Relaxed structures: Co3Pd

In Co3Pd, every Co atom was replaced by Mn, Fe or Ni. Each began in the structure of Co3Pd, and the atoms and the lattice relaxed within its symmetry.

Fe3Pd (P-6m2), spin-polarized, relaxed in PBEsol (Quantum ESPRESSO) (doubtful):
{"group": "P-6m2", "cell": {"a": 2.576, "c": 8.196}, "sites": [["Fe", "1b", 0, 0, 0.5], ["Fe", "2h", "1/3", "2/3", 0.2654], ["Pd", "1a", 0, 0, 0]]}

Ni3Pd (P-6m2), spin-polarized, relaxed in PBEsol (Quantum ESPRESSO):
{"group": "P-6m2", "cell": {"a": 2.57, "c": 8.168}, "sites": [["Ni", "1b", 0, 0, 0.5], ["Ni", "2h", "1/3", "2/3", 0.2647], ["Pd", "1a", 0, 0, 0]]}
